Relaxed structures: C

Biaxial strain was applied to pure C in the (0001) plane. Positive strain is tensile. The atoms and the rest of the lattice relaxed, so that the only stress is the imposed one.

C (P63/mmc), -1% biaxial strain in the (0001) plane, relaxed in rev-vdW-DF2 (Quantum ESPRESSO):
{"group": "P6_3/mmc", "cell": {"a": 2.44, "c": 6.567}, "sites": [["C", "2b", 0, 0, 0.25], ["C", "2c", "1/3", "2/3", 0.25]]}

C (P63/mmc), -1% biaxial strain in the (0001) plane, relaxed in optB88-vdW (VASP):
{"group": "P6_3/mmc", "cell": {"a": 2.441, "c": 6.658}, "sites": [["C", "2b", 0, 0, 0.25], ["C", "2c", "1/3", "2/3", 0.25]]}

C (P63/mmc), -1% biaxial strain in the (0001) plane, relaxed in LDA (SIESTA):
{"group": "P6_3/mmc", "cell": {"a": 2.449, "c": 6.271}, "sites": [["C", "2b", 0, 0, 0.25], ["C", "2c", "1/3", "2/3", 0.25]]}

C (P63/mmc), -0.5% biaxial strain in the (0001) plane, relaxed in rev-vdW-DF2 (Quantum ESPRESSO):
{"group": "P6_3/mmc", "cell": {"a": 2.453, "c": 6.574}, "sites": [["C", "2b", 0, 0, 0.25], ["C", "2c", "1/3", "2/3", 0.25]]}

C (P63/mmc), -0.5% biaxial strain in the (0001) plane, relaxed in optB88-vdW (VASP):
{"group": "P6_3/mmc", "cell": {"a": 2.453, "c": 6.664}, "sites": [["C", "2b", 0, 0, 0.25], ["C", "2c", "1/3", "2/3", 0.25]]}

C (P63/mmc), -0.5% biaxial strain in the (0001) plane, relaxed in LDA (SIESTA):
{"group": "P6_3/mmc", "cell": {"a": 2.461, "c": 6.288}, "sites": [["C", "2b", 0, 0, 0.25], ["C", "2c", "1/3", "2/3", 0.25]]}

C (P63/mmc), +0.5% biaxial strain in the (0001) plane, relaxed in rev-vdW-DF2 (Quantum ESPRESSO):
{"group": "P6_3/mmc", "cell": {"a": 2.477, "c": 6.585}, "sites": [["C", "2b", 0, 0, 0.25], ["C", "2c", "1/3", "2/3", 0.25]]}

C (P63/mmc), +0.5% biaxial strain in the (0001) plane, relaxed in optB88-vdW (VASP):
{"group": "P6_3/mmc", "cell": {"a": 2.478, "c": 6.676}, "sites": [["C", "2b", 0, 0, 0.25], ["C", "2c", "1/3", "2/3", 0.25]]}

C (P63/mmc), +0.5% biaxial strain in the (0001) plane, relaxed in LDA (SIESTA):
{"group": "P6_3/mmc", "cell": {"a": 2.486, "c": 6.322}, "sites": [["C", "2b", 0, 0, 0.25], ["C", "2c", "1/3", "2/3", 0.25]]}

C (P63/mmc), +1% biaxial strain in the (0001) plane, relaxed in rev-vdW-DF2 (Quantum ESPRESSO):
{"group": "P6_3/mmc", "cell": {"a": 2.49, "c": 6.591}, "sites": [["C", "2b", 0, 0, 0.25], ["C", "2c", "1/3", "2/3", 0.25]]}

C (P63/mmc), +1% biaxial strain in the (0001) plane, relaxed in optB88-vdW (VASP):
{"group": "P6_3/mmc", "cell": {"a": 2.49, "c": 6.682}, "sites": [["C", "2b", 0, 0, 0.25], ["C", "2c", "1/3", "2/3", 0.25]]}

C (P63/mmc), +1% biaxial strain in the (0001) plane, relaxed in LDA (SIESTA):
{"group": "P6_3/mmc", "cell": {"a": 2.498, "c": 6.34}, "sites": [["C", "2b", 0, 0, 0.25], ["C", "2c", "1/3", "2/3", 0.25]]}

C (P63/mmc), +1% biaxial strain in the (0001) plane, other dimensions held, relaxed in rev-vdW-DF2 (Quantum ESPRESSO):
{"group": "P6_3/mmc", "cell": {"a": 2.49, "c": 6.58}, "sites": [["C", "2b", 0, 0, 0.25], ["C", "2c", "1/3", "2/3", 0.25]]}

C (P63/mmc), +1% biaxial strain in the (0001) plane, other dimensions held, relaxed in optB88-vdW (VASP):
{"group": "P6_3/mmc", "cell": {"a": 2.49, "c": 6.67}, "sites": [["C", "2b", 0, 0, 0.25], ["C", "2c", "1/3", "2/3", 0.25]]}

C (P63/mmc), +1% biaxial strain in the (0001) plane, other dimensions held, relaxed in LDA (SIESTA):
{"group": "P6_3/mmc", "cell": {"a": 2.498, "c": 6.305}, "sites": [["C", "2b", 0, 0, 0.25], ["C", "2c", "1/3", "2/3", 0.25]]}
